Crystal record: Pb2CdSnSe2S2 (Pm)

This crystal was modelled from Pb2CdSnSe4 (P2/m) by making a 1 + 1 superlattice of Se and S (100) planes (on the ordered crystal's own axes).

How was it computed?
The geometry is from r2SCAN (VASP, 450 eV cutoff) under symmetry constraints. Values from PBEsol (VASP) and the machine-learned potential MACE-MPA-0 follow a separate relaxation.

Computing times, on virtual CPUs of a shared Intel Xeon server
Method | k-points | One run
r2SCAN (VASP) | 6×4×4 | not given
r2SCAN (GPAW) | 6×4×4 | 2.5 min on 6 CPUs
PBEsol (VASP) | 6×4×4 | not given
MS2 (VASP) | 6×4×4 | not given
HSE06 (VASP) | 4×2×2 | not given
MACE-MPA-0 | n/a | under 1 s on 1 CPU
One run is the wall time to compute the 8-atom cell from scratch, at fixed geometry with those k-points, plus any analysis of its bands, orbitals and charges, which differs between methods. Semilocal runs correct the energies, forces and stresses of HSE06 (VASP) for a coarse k-mesh, and a single run's time leaves them out.

The formation energy's elemental references include the S8 molecule.

Where are the atoms?
data_Pb2CdSnSe2S2
_symmetry_space_group_name_H-M 'Pm'
_symmetry_Int_Tables_number 6
_cell_length_a 7.212
_cell_length_b 4.173
_cell_length_c 7.284
_cell_angle_alpha 90
_cell_angle_beta 109.38
_cell_angle_gamma 90
loop_
_atom_site_label
_atom_site_fract_x
_atom_site_fract_y
_atom_site_fract_z
S1 0.7634 0 0.279
Se1 0.2357 0 0.7377
S2 0.7503 0.5 0.7293
Se2 0.245 0.5 0.2593
Cd1 0.9874 0.5 0.4938
Sn1 0.5203 0 0.5036
Pb1 0.995 0 0.9982
Pb2 0.5029 0.5 0.9992

What is known of its stability?
At 0 K, MACE-MPA-0 finds no imaginary vibration in a supercell of 16 atoms.

What does the calculation predict?
Formation energy (eV/atom): r2SCAN gives −0.588, PBEsol gives −0.493, MACE-MPA-0 gives −0.494
Volume per atom (Å³): r2SCAN gives 25.85, PBEsol gives 24.94, MACE-MPA-0 gives 26.39
Bulk modulus (GPa): MACE-MPA-0 gives 45

It has no band gap in r2SCAN. The hybrid r2SCANh in the program VASP has no result, as it ends with partly filled bands, in which exact exchange at long range can trap a run.